Relaxed structures: Al3Ir

In Al3Ir, one Al atom in 36 was replaced by Cu or Mo. All runs used one cell of 48 atoms, in which the atoms and the lattice relaxed.

Cu substituting for Al in Al3Ir (P63/mmc), 1 in 36, relaxed in PBE:
{"group": "Amm2", "cell": {"a": 9.07, "b": 16.396, "c": 9.399}, "sites": [["Al", "2a", 0, 0, 0.1697], ["Al", "4c", 0.2484, 0, 0.8289], ["Al", "4d", 0, 0.0812, 0.4158], ["Al", "4d", 0, 0.0851, 0.9199], ["Al", "4d", 0, 0.1655, 0.6726], ["Al", "4d", 0, 0.2471, 0.9164], ["Al", "4e", 0.5, 0.0797, 0.3968], ["Al", "4e", 0.5, 0.0844, 0.9147], ["Al", "4e", 0.5, 0.1645, 0.6685], ["Al", "4e", 0.5, 0.2466, 0.9136], ["Al", "8f", 0.2485, 0.1679, 0.3313], ["Al", "8f", 0.249, 0.2479, 0.0865], ["Al", "8f", 0.252, 0.0812, 0.5838], ["Al", "8f", 0.2589, 0.0841, 0.0904], ["Cu", "2b", 0.5, 0, 0.1513], ["Ir", "2a", 0, 0, 0.6693], ["Ir", "2b", 0.5, 0, 0.6622], ["Ir", "4c", 0.2449, 0, 0.335], ["Ir", "4d", 0, 0.1674, 0.1689], ["Ir", "4e", 0.5, 0.1743, 0.1688], ["Ir", "8f", 0.2488, 0.1641, 0.8348]]}

Mo substituting for Al in Al3Ir (P63/mmc), 1 in 36, relaxed in PBE:
{"group": "Amm2", "cell": {"a": 9.009, "b": 16.547, "c": 9.452}, "sites": [["Al", "2a", 0, 0, 0.1714], ["Al", "4c", 0.2463, 0, 0.8293], ["Al", "4d", 0, 0.0814, 0.4149], ["Al", "4d", 0, 0.0847, 0.9202], ["Al", "4d", 0, 0.165, 0.6714], ["Al", "4d", 0, 0.247, 0.915], ["Al", "4e", 0.5, 0.0801, 0.3948], ["Al", "4e", 0.5, 0.0829, 0.9126], ["Al", "4e", 0.5, 0.1609, 0.6698], ["Al", "4e", 0.5, 0.2437, 0.9181], ["Al", "8f", 0.2474, 0.2478, 0.086], ["Al", "8f", 0.2485, 0.1674, 0.3311], ["Al", "8f", 0.2505, 0.0809, 0.5842], ["Al", "8f", 0.2627, 0.0853, 0.087], ["Ir", "2a", 0, 0, 0.6709], ["Ir", "2b", 0.5, 0, 0.6587], ["Ir", "4c", 0.2433, 0, 0.3442], ["Ir", "4d", 0, 0.1631, 0.1675], ["Ir", "4e", 0.5, 0.1834, 0.1788], ["Ir", "8f", 0.2461, 0.1648, 0.8318], ["Mo", "2b", 0.5, 0, 0.1454]]}
